Relaxed structures from a DFT study of C on Ga's site in Ga2O3 (C2/m)

They can include metastable forms and reference structures, such as a clean host or a free molecule. Learned potentials proposed many of the starting structures, and made any amorphous part.

A periodic cell (CGa31O48, charge +1), relaxed in DD-RSH-CAM:
80
Lattice="7.5168 1.5199 -5.6385 -6.1282 7.5993 -0.0024 4.7396 7.5993 5.6432" pbc="T T T"
O 3.45 6.083 -5.249
Ga 5.156 3.009 -4.643
Ga 5.377 6.035 -4.634
O 7.47 2.628 -4.087
O 1.333 8.008 -4.092
Ga 8.318 4.401 -3.917
Ga 2.183 6.227 -3.931
C 1.719 9.116 -3.551
O 5.081 4.486 -3.461
O 5.047 7.533 -3.455
O 4.996 1.535 -3.443
O 2.366 9.113 -2.475
O 2.488 3.027 -2.208
O 2.512 6.096 -2.159
O 8.6 7.59 -2.209
O 2.517 12.141 -2.143
Ga 5.423 4.547 -1.658
Ga -0.654 6.083 -1.661
Ga 5.405 7.58 -1.67
Ga -0.689 9.134 -1.657
Ga 5.41 10.642 -1.674
O 0.303 4.552 -1.377
O 6.389 6.068 -1.355
O 0.313 7.62 -1.383
O 6.366 9.11 -1.375
O 0.315 10.647 -1.379
O 6.378 12.158 -1.351
Ga 8.256 9.127 -1.097
Ga 2.22 1.451 -1.028
Ga 2.196 4.507 -1.036
Ga 8.29 6.105 -1.04
Ga 2.156 7.513 -0.927
Ga 2.153 10.742 -0.896
O 4.067 4.563 -0.378
O -1.966 5.977 -0.387
O 4.035 7.643 -0.395
O -1.99 9.185 -0.387
O 4.046 10.64 -0.389
O 10.163 9.125 -0.35
O 4.074 13.744 -0.349
O -3.929 7.58 0.209
O 8.098 7.621 0.343
O 2.014 9.13 0.309
O 2.051 2.991 0.384
O 2.025 6.058 0.403
O 8.089 10.653 0.355
O 2.043 12.211 0.423
Ga -2.248 7.567 1.035
Ga 3.924 9.143 1.042
Ga -2.177 10.618 1.02
Ga 3.775 15.258 1.008
Ga 3.906 6.065 1.082
Ga 3.968 12.233 1.062
O 5.802 6.09 1.35
O -0.297 7.548 1.335
O 5.807 9.18 1.342
O -0.267 10.647 1.35
O -0.231 4.39 1.379
O 5.874 12.314 1.379
Ga 6.742 7.637 1.634
Ga 0.642 9.089 1.641
Ga 0.632 5.993 1.659
Ga 6.754 10.717 1.675
Ga 0.659 12.185 1.697
O 3.614 4.54 2.207
O 3.621 7.621 2.217
O -2.496 9.111 2.188
O 3.643 10.69 2.19
O 3.714 13.776 2.187
O 1.08 9.124 3.42
O 1.142 15.196 3.351
O 1.095 12.175 3.464
Ga 4.053 7.604 4.021
Ga 4.055 10.637 3.982
Ga -2.09 12.169 3.985
O 5.009 9.123 4.334
O -1.127 13.677 4.335
Ga 0.765 10.657 4.592
Ga 0.834 13.73 4.62
O 2.693 10.568 5.275

A periodic cell (CGa31O48, charge -1), relaxed in DD-RSH-CAM:
80
Lattice="7.5168 1.5199 -5.6385 -6.1282 7.5993 -0.0024 4.7396 7.5993 5.6432" pbc="T T T"
O 3.424 6.109 -5.246
Ga 5.25 2.994 -4.603
Ga 5.355 6.037 -4.613
O 7.217 2.718 -4.023
Ga 8.266 4.309 -3.955
Ga 2.104 6.321 -3.95
O 1.084 7.936 -4.028
O 4.668 1.534 -3.507
O 5.055 7.553 -3.459
O 5.019 4.516 -3.441
C 1.143 9.132 -3.139
O 2.275 9.128 -2.381
O 2.473 3.059 -2.208
O 2.51 6.117 -2.179
O 8.639 7.573 -2.231
O 2.539 12.131 -2.178
Ga -0.489 9.142 -1.867
Ga 5.422 4.578 -1.653
Ga -0.674 6.066 -1.652
Ga 5.429 7.599 -1.684
Ga 5.433 10.636 -1.699
O 0.303 4.546 -1.37
O 6.411 6.091 -1.375
O 6.404 9.116 -1.381
O 6.393 12.15 -1.358
O 0.283 7.533 -1.222
O 0.299 10.746 -1.22
Ga 2.307 1.459 -1.058
Ga 8.322 6.085 -1.052
Ga 8.312 9.116 -1.095
Ga 2.194 4.54 -1.038
Ga 2.158 7.569 -0.989
Ga 2.17 10.683 -0.98
O -1.906 9.197 -0.474
O 4.066 4.587 -0.375
O -1.983 5.957 -0.376
O 4.057 7.646 -0.407
O 10.188 9.125 -0.384
O 4.068 10.621 -0.412
O 4.102 13.719 -0.356
O -3.899 7.605 0.183
O 8.141 7.59 0.298
O 8.126 10.691 0.322
O 2.063 2.986 0.378
O 2.052 6.055 0.401
O 2.043 9.121 0.358
O 2.079 12.195 0.409
Ga -2.22 7.579 0.985
Ga 3.952 9.137 1.034
Ga -2.146 10.6 0.962
Ga 3.868 15.27 1.046
Ga 3.928 6.067 1.068
Ga 3.972 12.224 1.055
O 5.842 6.091 1.326
O 5.853 9.19 1.328
O -0.237 4.375 1.373
O -0.294 7.531 1.393
O -0.26 10.644 1.404
O 5.875 12.317 1.377
Ga 0.652 5.968 1.638
Ga 6.81 7.644 1.6
Ga 0.653 9.078 1.632
Ga 6.815 10.739 1.655
Ga 0.695 12.177 1.678
O 3.654 4.538 2.19
O 3.679 7.616 2.216
O -2.462 9.109 2.161
O 3.671 10.674 2.19
O 3.657 13.741 2.204
O 1.115 15.171 3.339
O 1.112 9.116 3.412
O 1.105 12.166 3.462
Ga 4.098 7.605 4.03
Ga 4.076 10.626 3.988
Ga -2.078 12.155 3.969
O 5.045 9.126 4.331
O -1.116 13.66 4.337
Ga 0.786 10.644 4.6
Ga 0.831 13.73 4.632
O 2.709 10.585 5.278

A periodic cell (CGa31O48, net moment 1 μB), relaxed in DD-RSH-CAM:
80
Lattice="7.5168 1.5199 -5.6385 -6.1282 7.5993 -0.0024 4.7396 7.5993 5.6432" pbc="T T T"
O 3.448 6.083 -5.255
Ga 5.157 3.012 -4.643
Ga 5.373 6.039 -4.634
O 7.482 2.627 -4.085
O 1.345 8.008 -4.089
Ga 8.316 4.402 -3.921
Ga 2.185 6.225 -3.932
O 5.076 4.492 -3.462
O 5.042 7.539 -3.455
C 1.73 9.116 -3.548
O 4.996 1.535 -3.443
O 2.378 9.114 -2.471
O 2.49 3.024 -2.204
O 2.516 6.094 -2.159
O 8.604 7.591 -2.21
O 2.519 12.143 -2.147
Ga 5.419 4.549 -1.659
Ga -0.656 6.083 -1.662
Ga 5.403 7.581 -1.67
Ga -0.695 9.134 -1.659
Ga 5.407 10.642 -1.673
O 0.305 4.552 -1.379
O 6.39 6.069 -1.359
O 0.313 7.622 -1.389
O 6.369 9.111 -1.38
O 0.314 10.645 -1.386
O 6.379 12.159 -1.356
Ga 8.26 9.127 -1.096
Ga 2.217 1.453 -1.027
Ga 2.196 4.509 -1.037
Ga 8.292 6.103 -1.042
Ga 2.157 7.512 -0.927
Ga 2.153 10.742 -0.9
O 4.068 4.561 -0.373
O -1.966 5.982 -0.382
O 4.036 7.642 -0.393
O -1.992 9.184 -0.382
O 4.047 10.637 -0.387
O 10.168 9.125 -0.349
O 4.074 13.739 -0.347
O -3.938 7.582 0.215
O 8.097 7.618 0.341
O 2.012 9.128 0.303
O 2.049 2.995 0.379
O 2.021 6.059 0.402
O 8.089 10.652 0.354
O 2.04 12.209 0.42
Ga -2.249 7.57 1.038
Ga 3.923 9.14 1.042
Ga -2.18 10.617 1.021
Ga 3.777 15.255 1.009
Ga 3.904 6.065 1.082
Ga 3.967 12.229 1.062
O -0.303 7.551 1.338
O 5.806 9.179 1.347
O -0.235 4.393 1.381
O 5.801 6.088 1.353
O -0.271 10.647 1.353
O 5.873 12.311 1.382
Ga 6.746 7.635 1.634
Ga 0.648 9.089 1.639
Ga 0.632 5.996 1.659
Ga 6.759 10.716 1.676
Ga 0.664 12.184 1.697
O 3.612 4.54 2.207
O 3.621 7.619 2.216
O -2.502 9.111 2.189
O 3.642 10.684 2.189
O 3.709 13.771 2.188
O 1.082 9.124 3.421
O 1.143 15.197 3.355
O 1.096 12.178 3.466
Ga 4.05 7.603 4.019
Ga 4.051 10.637 3.981
Ga -2.093 12.169 3.986
O 5.009 9.123 4.33
O -1.125 13.677 4.332
Ga 0.766 10.658 4.59
Ga 0.833 13.73 4.621
O 2.692 10.575 5.276
